Computed properties of Rb2LuGaCl6 (R-3)

Rb2LuGaCl6 was built from Rb2ScGaBr6 (R-3) by replacing Sc by Lu, then replacing Br by Cl.

Method
The geometry is from PBEsol (our DFT code, 420 eV cutoff) under symmetry constraints. Single-point runs followed with the hybrid DSH+SOC (our DFT code). Values from the hybrid HSE06 (our DFT code) and the machine-learned potential PET-OMAD-S follow a separate relaxation.

Computing times, on virtual CPUs of a shared AMD EPYC server
Method | k-points | One run
PBEsol (our DFT code) | 4×4×4 | 30 s on 1 CPU
r2SCAN (our DFT code) | 4×4×4 | 24 s on 1 CPU
TM (VASP) | 4×4×4 | not given
DSH+SOC (our DFT code) | 3×3×3 | 6.6 min on 4 CPUs
HSE06 (our DFT code) | 2×2×2 | 51 s on 1 CPU
PET-OMAD-S | n/a | under 1 s on 1 CPU
One run is the wall time to compute the 10-atom cell from scratch, at fixed geometry with those k-points, plus any analysis of its bands, orbitals and charges, which differs between methods. One run of DSH+SOC (our DFT code) leaves out the run for its permittivity. Semilocal runs correct the energies, forces and stresses of HSE06 (our DFT code) for a coarse k-mesh, and a single run's time leaves them out.

DSH is the doubly screened hybrid on PBE, with full exact exchange at short range, a share 1/ε∞ at long range, and a range that follows from the valence electrons' density. By the cell's electronic permittivity in r2SCAN, 1/ε∞ is 33.1%. The HSE06 k-mesh is coarse, which can put its gap about 0.05 eV off.

Properties
Property | Method and value
Band gap (eV) | PBEsol gives 3.51, HSE06 gives 4.87, DSH+SOC gives 5.93
Formation energy (eV/atom) | PBEsol gives −1.895, HSE06 gives −2.001, PET-OMAD-S gives −1.767
Volume per atom (Å³) | PBEsol gives 30.34, HSE06 gives 32.45, PET-OMAD-S gives 29.52
Mean static permittivity | PBEsol gives 14.4
Harmonic-mean electron mass (m_e) | PBEsol gives 0.773, HSE06 gives 0.796
Mean electronic permittivity | PBEsol gives 3.21

In PBEsol the gap is direct; the valence edge is mainly Cl p and Ga s; the conduction edge is mainly Ga p and Lu d.

Stability
At 0 K, PBEsol finds it unstable against strain.

Structure
{"space_group": "R-3 (No. 148, hexagonal axes)", "abc_angstrom": [7.691, 7.691, 17.765], "angles": [90, 90, 120], "sites": [["Lu", "3a", 0, 0, 0], ["Ga", "3b", 0, 0, 0.5], ["Cl", "18f", 0.0754, 0.3029, 0.0831], ["Rb", "6c", 0, 0, 0.2429]]}

Rb has 6 Cl at 3.27 to 3.53 Å; Lu has 6 Cl at 2.57 Å; Ga has 6 Cl at 2.90 Å.